Relaxed structures: PtAu

In PtAu, every Au atom was replaced by Pd or Ag. Each began in the structure of PtAu, and the atoms and the lattice relaxed within its symmetry.

PtAu (P63/mmc), relaxed in SG4 (VASP):
{"group": "P6_3/mmc", "cell": {"a": 2.791, "c": 9.429}, "sites": [["Au", "2a", 0, 0, 0], ["Pt", "2c", "1/3", "2/3", 0.25]]}

PtAu (P63/mmc), relaxed in LDA (GPAW):
{"group": "P6_3/mmc", "cell": {"a": 2.782, "c": 9.415}, "sites": [["Au", "2a", 0, 0, 0], ["Pt", "2c", "1/3", "2/3", 0.25]]}

PtAu (P63/mmc), relaxed in revTPSS (VASP):
{"group": "P6_3/mmc", "cell": {"a": 2.796, "c": 9.436}, "sites": [["Au", "2a", 0, 0, 0], ["Pt", "2c", "1/3", "2/3", 0.25]]}

PtAu (P63/mmc), relaxed in HSE06 (our DFT code):
{"group": "P6_3/mmc", "cell": {"a": 2.815, "c": 9.491}, "sites": [["Au", "2a", 0, 0, 0], ["Pt", "2c", "1/3", "2/3", 0.25]]}

PtAu (P63/mmc), relaxed in HISS (our DFT code):
{"group": "P6_3/mmc", "cell": {"a": 2.804, "c": 9.515}, "sites": [["Au", "2a", 0, 0, 0], ["Pt", "2c", "1/3", "2/3", 0.25]]}

PtAu (P63/mmc), relaxed in BLYP (SIESTA):
{"group": "P6_3/mmc", "cell": {"a": 2.905, "c": 9.885}, "sites": [["Au", "2a", 0, 0, 0], ["Pt", "2c", "1/3", "2/3", 0.25]]}

PtPd (P63/mmc), relaxed in r2SCAN (our DFT code):
{"group": "P6_3/mmc", "cell": {"a": 2.757, "c": 9.166}, "sites": [["Pd", "2a", 0, 0, 0], ["Pt", "2c", "1/3", "2/3", 0.25]]}

PtPd (P63/mmc), relaxed in PBEsol (our DFT code):
{"group": "P6_3/mmc", "cell": {"a": 2.742, "c": 9.078}, "sites": [["Pd", "2a", 0, 0, 0], ["Pt", "2c", "1/3", "2/3", 0.25]]}

PtPd (P63/mmc), relaxed in LDA (GPAW):
{"group": "P6_3/mmc", "cell": {"a": 2.719, "c": 9.008}, "sites": [["Pd", "2a", 0, 0, 0], ["Pt", "2c", "1/3", "2/3", 0.25]]}

PtPd (P63/mmc), relaxed in revTPSS (VASP):
{"group": "P6_3/mmc", "cell": {"a": 2.742, "c": 9.081}, "sites": [["Pd", "2a", 0, 0, 0], ["Pt", "2c", "1/3", "2/3", 0.25]]}

PtPd (P63/mmc), relaxed in HSE06 (our DFT code):
{"group": "P6_3/mmc", "cell": {"a": 2.752, "c": 9.13}, "sites": [["Pd", "2a", 0, 0, 0], ["Pt", "2c", "1/3", "2/3", 0.25]]}

PtPd (P63/mmc), relaxed in HISS (our DFT code):
{"group": "P6_3/mmc", "cell": {"a": 2.746, "c": 9.111}, "sites": [["Pd", "2a", 0, 0, 0], ["Pt", "2c", "1/3", "2/3", 0.25]]}

PtPd (P63/mmc), relaxed in BLYP (SIESTA):
{"group": "P6_3/mmc", "cell": {"a": 2.835, "c": 9.45}, "sites": [["Pd", "2a", 0, 0, 0], ["Pt", "2c", "1/3", "2/3", 0.25]]}

PtAg (P63/mmc), relaxed in r2SCAN (our DFT code):
{"group": "P6_3/mmc", "cell": {"a": 2.792, "c": 9.498}, "sites": [["Ag", "2a", 0, 0, 0], ["Pt", "2c", "1/3", "2/3", 0.25]]}

PtAg (P63/mmc), relaxed in SG4 (VASP):
{"group": "P6_3/mmc", "cell": {"a": 2.77, "c": 9.379}, "sites": [["Ag", "2a", 0, 0, 0], ["Pt", "2c", "1/3", "2/3", 0.25]]}

PtAg (P63/mmc), relaxed in revTPSS (VASP):
{"group": "P6_3/mmc", "cell": {"a": 2.774, "c": 9.381}, "sites": [["Ag", "2a", 0, 0, 0], ["Pt", "2c", "1/3", "2/3", 0.25]]}

PtAg (P63/mmc), relaxed in HSE06 (our DFT code):
{"group": "P6_3/mmc", "cell": {"a": 2.793, "c": 9.518}, "sites": [["Ag", "2a", 0, 0, 0], ["Pt", "2c", "1/3", "2/3", 0.25]]}

PtAg (P63/mmc), relaxed in HISS (our DFT code):
{"group": "P6_3/mmc", "cell": {"a": 2.785, "c": 9.535}, "sites": [["Ag", "2a", 0, 0, 0], ["Pt", "2c", "1/3", "2/3", 0.25]]}

PtAg (P63/mmc), relaxed in BLYP (SIESTA):
{"group": "P6_3/mmc", "cell": {"a": 2.88, "c": 9.832}, "sites": [["Ag", "2a", 0, 0, 0], ["Pt", "2c", "1/3", "2/3", 0.25]]}

PtPd (P63/mmc), held on the lattice of PtAu, relaxed in r2SCAN (our DFT code):
{"group": "P6_3/mmc", "cell": {"a": 2.81, "c": 9.559}, "sites": [["Pd", "2a", 0, 0, 0], ["Pt", "2c", "1/3", "2/3", 0.25]]}

PtPd (P63/mmc), held on the lattice of PtAu, relaxed in PBEsol (our DFT code):
{"group": "P6_3/mmc", "cell": {"a": 2.793, "c": 9.455}, "sites": [["Pd", "2a", 0, 0, 0], ["Pt", "2c", "1/3", "2/3", 0.25]]}

PtPd (P63/mmc), held on the lattice of PtAu, relaxed in LDA (GPAW):
{"group": "P6_3/mmc", "cell": {"a": 2.782, "c": 9.415}, "sites": [["Pd", "2a", 0, 0, 0], ["Pt", "2c", "1/3", "2/3", 0.25]]}

PtPd (P63/mmc), held on the lattice of PtAu, relaxed in revTPSS (VASP):
{"group": "P6_3/mmc", "cell": {"a": 2.796, "c": 9.436}, "sites": [["Pd", "2a", 0, 0, 0], ["Pt", "2c", "1/3", "2/3", 0.25]]}

PtPd (P63/mmc), held on the lattice of PtAu, relaxed in HSE06 (our DFT code):
{"group": "P6_3/mmc", "cell": {"a": 2.815, "c": 9.491}, "sites": [["Pd", "2a", 0, 0, 0], ["Pt", "2c", "1/3", "2/3", 0.25]]}

PtPd (P63/mmc), held on the lattice of PtAu, relaxed in HISS (our DFT code):
{"group": "P6_3/mmc", "cell": {"a": 2.804, "c": 9.514}, "sites": [["Pd", "2a", 0, 0, 0], ["Pt", "2c", "1/3", "2/3", 0.25]]}

PtPd (P63/mmc), held on the lattice of PtAu, relaxed in BLYP (SIESTA):
{"group": "P6_3/mmc", "cell": {"a": 2.905, "c": 9.887}, "sites": [["Pd", "2a", 0, 0, 0], ["Pt", "2c", "1/3", "2/3", 0.25]]}
